Relaxed structures: ZnSiO3

A uniaxial stress strained ZnSiO3 along [001]. Positive strain is tensile. The atoms and the rest of the lattice relaxed, so that the only stress is the imposed one.

ZnSiO3 (Ibam), -2% uniaxial strain along [001], relaxed in r2SCAN (our DFT code):
{"group": "Ibam", "cell": {"a": 9.39, "b": 11.056, "c": 5.366}, "sites": [["O", "8f", 0.2459, 0, 0.25], ["O", "8j", 0.1071, 0.339, 0.5], ["O", "8j", 0.1077, 0.1662, 0], ["Si", "8j", 0.2482, 0.0816, 0], ["Zn", "8g", 0, 0.2522, 0.25]]}

ZnSiO3 (Ibam), -2% uniaxial strain along [001], relaxed in PBEsol (our DFT code):
{"group": "Ibam", "cell": {"a": 9.386, "b": 11.096, "c": 5.379}, "sites": [["O", "8f", 0.2459, 0, 0.25], ["O", "8j", 0.1061, 0.3389, 0.5], ["O", "8j", 0.1068, 0.1662, 0], ["Si", "8j", 0.2483, 0.0818, 0], ["Zn", "8g", 0, 0.2522, 0.25]]}

ZnSiO3 (Ibam), -1% uniaxial strain along [001], relaxed in r2SCAN (our DFT code):
{"group": "Ibam", "cell": {"a": 9.375, "b": 10.963, "c": 5.42}, "sites": [["O", "8f", 0.2462, 0, 0.25], ["O", "8j", 0.1068, 0.3388, 0.5], ["O", "8j", 0.1073, 0.166, 0], ["Si", "8j", 0.2483, 0.0812, 0], ["Zn", "8g", 0, 0.2521, 0.25]]}

ZnSiO3 (Ibam), -1% uniaxial strain along [001], relaxed in PBEsol (our DFT code):
{"group": "Ibam", "cell": {"a": 9.369, "b": 11.004, "c": 5.433}, "sites": [["O", "8f", 0.2459, 0, 0.25], ["O", "8j", 0.1058, 0.3389, 0.5], ["O", "8j", 0.1063, 0.1663, 0], ["Si", "8j", 0.2483, 0.0813, 0], ["Zn", "8g", 0, 0.2522, 0.25]]}

ZnSiO3 (Ibam), +1% uniaxial strain along [001], relaxed in r2SCAN (our DFT code):
{"group": "Ibam", "cell": {"a": 9.348, "b": 10.774, "c": 5.53}, "sites": [["O", "8f", 0.2461, 0.5, 0.25], ["O", "8j", 0.106, 0.1612, 0.5], ["O", "8j", 0.1064, 0.3337, 0], ["Si", "8j", 0.2482, 0.4198, 0], ["Zn", "8g", 0, 0.2477, 0.25]]}

ZnSiO3 (Ibam), +1% uniaxial strain along [001], relaxed in PBEsol (VASP):
{"group": "Ibam", "cell": {"a": 9.361, "b": 10.831, "c": 5.548}, "sites": [["O", "8f", 0.2463, 0.5, 0.25], ["O", "8j", 0.1051, 0.1613, 0.5], ["O", "8j", 0.1055, 0.334, 0], ["Si", "8j", 0.2483, 0.4198, 0], ["Zn", "8g", 0, 0.2478, 0.25]]}

ZnSiO3 (Ibam), +2% uniaxial strain along [001], relaxed in r2SCAN (our DFT code):
{"group": "Ibam", "cell": {"a": 9.336, "b": 10.677, "c": 5.585}, "sites": [["O", "8f", 0.2457, 0.5, 0.25], ["O", "8j", 0.1057, 0.161, 0.5], ["O", "8j", 0.106, 0.3334, 0], ["Si", "8j", 0.248, 0.4203, 0], ["Zn", "8g", 0, 0.2474, 0.25]]}

ZnSiO3 (Ibam), +2% uniaxial strain along [001], other dimensions held, relaxed in r2SCAN (our DFT code):
{"group": "Ibam", "cell": {"a": 9.361, "b": 10.869, "c": 5.585}, "sites": [["O", "8f", 0.2494, 0.5, 0.25], ["O", "8j", 0.1061, 0.3362, 0.5], ["O", "8j", 0.1063, 0.1631, 0], ["Si", "8j", 0.2496, 0.4204, 0.5], ["Zn", "8g", 0, 0.2496, 0.25]]}

ZnSiO3 (Ibam), +2% uniaxial strain along [001], other dimensions held, relaxed in PBEsol (our DFT code):
{"group": "Ibam", "cell": {"a": 9.354, "b": 10.909, "c": 5.598}, "sites": [["O", "8f", 0.2499, 0, 0.25], ["O", "8j", 0.1052, 0.3365, 0.5], ["O", "8j", 0.1052, 0.1637, 0], ["Si", "8j", 0.25, 0.0798, 0], ["Zn", "8g", 0, 0.2501, 0.25]]}

ZnSiO3 (Ibam), +2% uniaxial strain along [001], other dimensions held, relaxed in MS1 (VASP):
{"group": "Ibam", "cell": {"a": 9.38, "b": 10.97, "c": 5.597}, "sites": [["O", "8f", 0.2499, 0.5, 0.25], ["O", "8j", 0.1062, 0.1624, 0], ["O", "8j", 0.1062, 0.3375, 0.5], ["Si", "8j", 0.25, 0.421, 0.5], ["Zn", "8g", 0, 0.25, 0.25]]}

ZnSiO3 (Ibam), +2% uniaxial strain along [001], other dimensions held, relaxed in r2SCAN+D3(BJ) (our DFT code):
{"group": "Ibam", "cell": {"a": 9.323, "b": 10.83, "c": 5.587}, "sites": [["O", "8f", 0.2499, 0.5, 0.25], ["O", "8j", 0.1057, 0.3367, 0], ["O", "8j", 0.1057, 0.1632, 0.5], ["Si", "8j", 0.2499, 0.4206, 0], ["Zn", "8g", 0, 0.2499, 0.25]]}
